Crystal record: CdGeIn4O8 (R3m)

CdGeIn4O8 was derived from MgGeIn4S8 (R3m) by replacing Mg by Ca, then replacing S by O, then replacing Ca by Cd.

The geometry is from PBEsol (our DFT code, 420 eV cutoff) under symmetry constraints. Single-point runs followed with the hybrid HSE06 (our DFT code). Values from the machine-learned potential SevenNet-l3i5 and r2SCAN (our DFT code) follow a separate relaxation.

Computing times, on virtual CPUs of a shared AMD EPYC server
Method | k-points | One run
PBEsol (our DFT code) | 5×5×5 | 37 s on 1 CPU
r2SCAN (our DFT code) | 5×5×5 | 29 s on 1 CPU
rMS-RPBEl (VASP) | 5×5×5 | not given
HSE06 (our DFT code) | 3×3×3 | 59 s on 1 CPU
HISS (our DFT code) | 3×3×3 | 78 s on 1 CPU
SevenNet-l3i5 | n/a | under 1 s on 1 CPU
One run is the wall time to compute the 14-atom cell from scratch, at fixed geometry with those k-points, plus any analysis of its bands, orbitals and charges, which differs between methods.

Band gap (eV): PBEsol gives 0.27, HSE06 gives 1.03, r2SCAN gives 0.87
Formation energy (eV/atom): PBEsol gives −1.425, SevenNet-l3i5 gives −1.386, r2SCAN gives −1.580
Volume per atom (Å³): PBEsol gives 13.83, SevenNet-l3i5 gives 14.46, r2SCAN gives 13.81
Mean static permittivity: r2SCAN gives 18.6
Bulk modulus (GPa): PBEsol gives 124, SevenNet-l3i5 gives 110, r2SCAN gives 114
Harmonic-mean electron mass (m_e): r2SCAN gives 0.899
Harmonic-mean hole mass (m_e): r2SCAN gives 1.83
Long-wavelength refractive index: r2SCAN gives 2.26

The hybrid HISS in our DFT code disagrees on the band gap, giving 1.36 eV.

At 0 K, PBEsol finds no imaginary vibration at the zone centre.

Trigonal, R3m (No. 160, hexagonal axes), with a = 6.566 Å, c = 15.561 Å
Cd 3a (0, 0, 0.0079)
O 3a (0, 0, 0.3804), 3a (0, 0, 0.8648), 9b (0.3853, 0.1927, 0.0394), 9b (0.1640, 0.3280, 0.1878)
Ge 3a (0, 0, 0.6312)
In 3a (0, 0, 0.2450), 9b (0.5007, 0.0013, 0.1261)

Cd has 4 O at 2.23 to 2.25 Å; Ge has 3 O at 1.98 Å.